Crystal record: Si6C4SnGe (Cm)

This crystal was built from Si3C2Sn (P3m1; itself made from Si by substitution) by replacing 50% of the Sn by Ge in an ordered pattern.

r2SCAN: meta-GGA DFT (our DFT code), gave the structure
PBEsol: plane-wave DFT (our DFT code), relaxed for itself
PET-MAD-S 1.6: machine-learned potential, relaxed for itself
optPBE-vdW: plane-wave DFT (VASP), relaxed for itself

Computing times, on virtual CPUs of a shared AMD EPYC server
Method | k-points | One run
r2SCAN (our DFT code) | 9×9×9 | 4.9 min on 1 CPU
PBEsol (our DFT code) | 9×9×9 | 3.2 min on 1 CPU
optPBE-vdW (VASP) | 9×9×9 | not given
rSCAN (VASP) | 9×9×9 | not given
HSE06 (our DFT code) | 9×9×9 | 1.8 min on 16 CPUs
PET-MAD-S 1.6 | n/a | under 1 s on 1 CPU
One run is the wall time to compute the 12-atom cell from scratch, at fixed geometry with those k-points, plus any analysis of its bands, orbitals and charges, which differs between methods.

The formation energy's elemental references include diamond-cubic C. optPBE-vdW is a nonlocal van der Waals functional whose exchange was fitted to molecular dimers. The density of states is a broadened average over interpolated bands, and can be 20% or more from the value at the Fermi level itself.

Monoclinic, Cm (No. 8), with a = 18.673 Å, b = 3.405 Å, c = 5.915 Å, β = 108.4°
C 2a (0.4309, 0, 0.095), 2a (0.9295, 0, 0.598), 2a (0.0197, 0, 0.698), 2a (0.5201, 0, 0.172)
Si 2a (0.3949, 0, 0.391), 2a (0.8941, 0, 0.898), 2a (0.6968, 0, 0.034), 2a (0.2118, 0, 0.541), 2a (0.2622, 0, 0.250), 2a (0.7624, 0, 0.776)
Ge 2a (0.5593, 0, 0.895)
Sn 2a (0.0683, 0, 0.400)

Property | r2SCAN | PBEsol | PET-MAD-S 1.6 | optPBE-vdW
Formation energy (eV/atom) | 0.486 | 0.472 | 0.484 | 0.476
Volume per atom (Å³) | 14.86 | 14.56 | 14.78 | 15.33
Bulk modulus (GPa) | n/a | 109 | 117 | n/a
Density of states within 0.4 eV of E_F (states/eV per atom) | 0.10 | 0.15 | n/a | 0.10
Shear modulus (GPa) | n/a | 51 | 71 | n/a
Debye temperature from elasticity (K) | n/a | 495 | 580 | n/a

It has no band gap in r2SCAN. It has none in HSE06 either.

At 0 K, r2SCAN finds no imaginary vibration at the zone centre. In r2SCAN it is unstable against its elements.